Relaxed structures: SnGe3Se3Te

Biaxial strain was applied to SnGe3Se3Te in the (001) plane. Positive strain is tensile. Indices refer to the conventional cell of the ordered crystal (Pm). The atoms and the rest of the lattice relaxed, so that the only stress is the imposed one.

SnGe3Se3Te (Pm), -1.5% biaxial strain in the (001) plane, relaxed in rev-vdW-DF2 (VASP):
{"group": "Pm", "cell": {"a": 4.577, "b": 3.939, "c": 11.245, "beta": 90.5}, "sites": [["Ge", "1a", 0.6277, 0, 0.3681], ["Ge", "1a", 0.8542, 0, 0.8993], ["Ge", "1b", 0.1204, 0.5, 0.118], ["Se", "1a", 0.4911, 0, 0.1452], ["Se", "1b", 0.4901, 0.5, 0.8608], ["Se", "1b", 0.9971, 0.5, 0.3455], ["Sn", "1b", 0.4388, 0.5, 0.6063], ["Te", "1a", 0.9805, 0, 0.6567]]}

SnGe3Se3Te (Pm), -3% biaxial strain in the (001) plane, relaxed in rev-vdW-DF2 (VASP):
{"group": "Pm", "cell": {"a": 4.507, "b": 3.879, "c": 11.39, "beta": 90.42}, "sites": [["Ge", "1a", 0.6193, 0, 0.3656], ["Ge", "1a", 0.8544, 0, 0.9018], ["Ge", "1b", 0.1133, 0.5, 0.119], ["Se", "1a", 0.4948, 0, 0.1441], ["Se", "1b", 0.485, 0.5, 0.8591], ["Se", "1b", 0.9997, 0.5, 0.3461], ["Sn", "1b", 0.4503, 0.5, 0.6019], ["Te", "1a", 0.9832, 0, 0.6623]]}

SnGe3Se3Te (Pm), -4.5% biaxial strain in the (001) plane, relaxed in rev-vdW-DF2 (VASP):
{"group": "Pm", "cell": {"a": 4.437, "b": 3.819, "c": 11.548, "beta": 90.31}, "sites": [["Ge", "1a", 0.6116, 0, 0.3638], ["Ge", "1a", 0.8526, 0, 0.904], ["Ge", "1b", 0.1083, 0.5, 0.1192], ["Se", "1a", 0.4994, 0, 0.1438], ["Se", "1b", 0.0025, 0.5, 0.3457], ["Se", "1b", 0.4781, 0.5, 0.8589], ["Sn", "1b", 0.4624, 0.5, 0.5979], ["Te", "1a", 0.9852, 0, 0.6667]]}

SnGe3Se3Te (Pm), -4.5% biaxial strain in the (001) plane, other dimensions held, relaxed in rev-vdW-DF2 (VASP):
{"group": "Pm", "cell": {"a": 4.438, "b": 3.819, "c": 11.158, "beta": 90.51}, "sites": [["Ge", "1a", 0.6174, 0, 0.3686], ["Ge", "1a", 0.854, 0, 0.907], ["Ge", "1b", 0.1119, 0.5, 0.1132], ["Se", "1a", 0.4986, 0, 0.1432], ["Se", "1b", 0.0043, 0.5, 0.347], ["Se", "1b", 0.4787, 0.5, 0.8621], ["Sn", "1b", 0.4538, 0.5, 0.596], ["Te", "1a", 0.9813, 0, 0.6629]]}
